Relaxed structures: Mn3Rh2Se8

In Mn3Rh2Se8, one Mn atom in 6 (site 1 of 2) was replaced by Fe or Mo. All runs used one cell of 26 atoms, in which the atoms and the lattice relaxed.

Fe substituting for Mn (site 1 of 2) in Mn3Rh2Se8 (C2/m), 1 in 6, spin-polarized, not the ground state, relaxed in r2SCAN:
{"group": "C2/m", "cell": {"a": 12.611, "b": 7.269, "c": 12.928, "beta": 108.84}, "sites": [["Fe", "2a", 0, 0, 0], ["Mn", "2c", 0, 0, 0.5], ["Mn", "8j", 0.002, 0.2509, 0.2474], ["Rh", "4i", 0.2463, 0.5, 0.7463], ["Rh", "4i", 0.2487, 0.5, 0.2401], ["Se", "4i", 0.1152, 0, 0.8678], ["Se", "4i", 0.1194, 0.5, 0.8611], ["Se", "4i", 0.1195, 0, 0.3623], ["Se", "4i", 0.1236, 0.5, 0.3552], ["Se", "8j", 0.1284, 0.2386, 0.6426], ["Se", "8j", 0.1313, 0.2362, 0.1369]]}

Fe substituting for Mn (site 1 of 2) in Mn3Rh2Se8 (C2/m), 1 in 6, spin-polarized, not the ground state, relaxed in PBEsol:
{"group": "C2/m", "cell": {"a": 12.096, "b": 7.062, "c": 12.001, "beta": 105.76}, "sites": [["Fe", "2a", 0, 0, 0], ["Mn", "2c", 0, 0, 0.5], ["Mn", "8j", 0.0137, 0.2576, 0.2459], ["Rh", "4i", 0.229, 0.5, 0.2524], ["Rh", "4i", 0.2324, 0.5, 0.7607], ["Se", "4i", 0.0973, 0.5, 0.8803], ["Se", "4i", 0.1068, 0.5, 0.382], ["Se", "4i", 0.1102, 0, 0.8593], ["Se", "4i", 0.1291, 0, 0.3619], ["Se", "8j", 0.1302, 0.233, 0.6403], ["Se", "8j", 0.1407, 0.2304, 0.116]]}

Mo substituting for Mn (site 1 of 2) in Mn3Rh2Se8 (C2/m), 1 in 6, spin-polarized, not the ground state, relaxed in r2SCAN:
{"group": "C2/m", "cell": {"a": 12.616, "b": 7.314, "c": 12.927, "beta": 109.25}, "sites": [["Mn", "2c", 0, 0, 0.5], ["Mn", "8j", 0.0013, 0.2533, 0.7513], ["Mo", "2a", 0, 0, 0], ["Rh", "4i", 0.2469, 0.5, 0.2425], ["Rh", "4i", 0.2492, 0.5, 0.7464], ["Se", "4i", 0.1166, 0, 0.3629], ["Se", "4i", 0.1188, 0, 0.869], ["Se", "4i", 0.1242, 0.5, 0.862], ["Se", "4i", 0.1248, 0.5, 0.3588], ["Se", "8j", 0.1288, 0.2374, 0.136], ["Se", "8j", 0.1336, 0.2388, 0.6409]]}

Mo substituting for Mn (site 1 of 2) in Mn3Rh2Se8 (C2/m), 1 in 6, spin-polarized, not the ground state, relaxed in PBEsol (doubtful):
{"group": "C2/m", "cell": {"a": 12.409, "b": 7.095, "c": 11.781, "beta": 104.92}, "sites": [["Mn", "2c", 0, 0, 0.5], ["Mn", "8j", 0.0036, 0.2477, 0.2342], ["Mo", "2a", 0, 0, 0], ["Rh", "4i", 0.2306, 0.5, 0.7563], ["Rh", "4i", 0.2331, 0.5, 0.2576], ["Se", "4i", 0.0954, 0.5, 0.3684], ["Se", "4i", 0.101, 0.5, 0.8847], ["Se", "4i", 0.1202, 0, 0.3531], ["Se", "4i", 0.1235, 0, 0.8633], ["Se", "8j", 0.131, 0.2336, 0.637], ["Se", "8j", 0.1454, 0.2326, 0.1203]]}
